Relaxed structures: InCu3O2

In InCu3O2, every In atom was replaced by Li, Ag, Hg or Tl. Each began in the structure of InCu3O2, and the atoms and the lattice relaxed within its symmetry.

InCu3O2 (P2), relaxed in r2SCAN:
{"group": "P2", "cell": {"a": 4.658, "b": 4.288, "c": 9.468, "beta": 102.46}, "sites": [["Cu", "2e", 0.2111, 0.2828, 0.9008], ["Cu", "2e", 0.2871, 0.7842, 0.1051], ["Cu", "2e", 0.2876, 0.2069, 0.35], ["In", "2e", 0.2467, 0.7358, 0.6401], ["O", "1c", 0.5, 0.5467, 0], ["O", "1d", 0.5, 0.4265, 0.5], ["O", "2e", 0.0509, 0.0037, 0.2003]]}

LiCu3O2 (P2), relaxed in PBEsol:
{"group": "P2", "cell": {"a": 4.155, "b": 4.279, "c": 8.329, "beta": 92.08}, "sites": [["Cu", "2e", 0.2348, 0.2342, 0.879], ["Cu", "2e", 0.2428, 0.7513, 0.1191], ["Cu", "2e", 0.2698, 0.2651, 0.3687], ["Li", "2e", 0.2687, 0.7497, 0.6368], ["O", "1c", 0.5, 0.4961, 0], ["O", "1d", 0.5, 0.5226, 0.5], ["O", "2e", 0.0145, 0.9904, 0.2566]]}

AgCu3O2 (P2), relaxed in PBEsol:
{"group": "P2", "cell": {"a": 4.368, "b": 4.177, "c": 9.087, "beta": 98.51}, "sites": [["Ag", "2e", 0.2317, 0.7314, 0.6387], ["Cu", "2e", 0.2235, 0.2658, 0.8874], ["Cu", "2e", 0.2723, 0.7662, 0.114], ["Cu", "2e", 0.2736, 0.235, 0.3647], ["O", "1c", 0.5, 0.5287, 0], ["O", "1d", 0.5, 0.4876, 0.5], ["O", "2e", 0.0372, 0.9935, 0.227]]}

HgCu3O2 (P2), unstable to distortion according to a learned potential, relaxed in PBEsol:
{"group": "P2", "cell": {"a": 5.136, "b": 4.11, "c": 8.582, "beta": 105.66}, "sites": [["Cu", "2e", 0.0291, 0.7423, 0.3394], ["Cu", "2e", 0.218, 0.2845, 0.8912], ["Cu", "2e", 0.3036, 0.8108, 0.1037], ["Hg", "2e", 0.3713, 0.1088, 0.6193], ["O", "1b", 0, 0.4744, 0.5], ["O", "1c", 0.5, 0.5513, 0], ["O", "2e", 0.0807, 0.0408, 0.1949]]}

TlCu3O2 (P2), relaxed in PBEsol:
{"group": "P2", "cell": {"a": 4.312, "b": 4.269, "c": 10.322, "beta": 98.15}, "sites": [["Cu", "2e", 0.0427, 0.801, 0.3515], ["Cu", "2e", 0.1996, 0.1886, 0.9062], ["Cu", "2e", 0.2796, 0.7064, 0.0926], ["O", "1b", 0, 0.605, 0.5], ["O", "1c", 0.5, 0.437, 0], ["O", "2e", 0.1021, 0.9739, 0.197], ["Tl", "2e", 0.4436, 0.309, 0.6575]]}

AgCu3O2 (P2), held on the lattice of InCu3O2, relaxed in r2SCAN:
{"group": "P2", "cell": {"a": 4.656, "b": 4.289, "c": 9.47, "beta": 102.45}, "sites": [["Ag", "2e", 0.2318, 0.7118, 0.6455], ["Cu", "2e", 0.2225, 0.2753, 0.8893], ["Cu", "2e", 0.2748, 0.2294, 0.3612], ["Cu", "2e", 0.2766, 0.7787, 0.1106], ["O", "1c", 0.5, 0.5472, 0], ["O", "1d", 0.5, 0.4747, 0.5], ["O", "2e", 0.0427, 0.9938, 0.2184]]}

AgCu3O2 (P2), held on the lattice of InCu3O2, relaxed in PBEsol:
{"group": "P2", "cell": {"a": 4.622, "b": 4.19, "c": 9.562, "beta": 102.98}, "sites": [["Ag", "2e", 0.2299, 0.7069, 0.6453], ["Cu", "2e", 0.2221, 0.2755, 0.8883], ["Cu", "2e", 0.2748, 0.233, 0.3615], ["Cu", "2e", 0.2768, 0.7783, 0.1116], ["O", "1c", 0.5, 0.5509, 0], ["O", "1d", 0.5, 0.4845, 0.5], ["O", "2e", 0.0427, 0.9887, 0.2204]]}
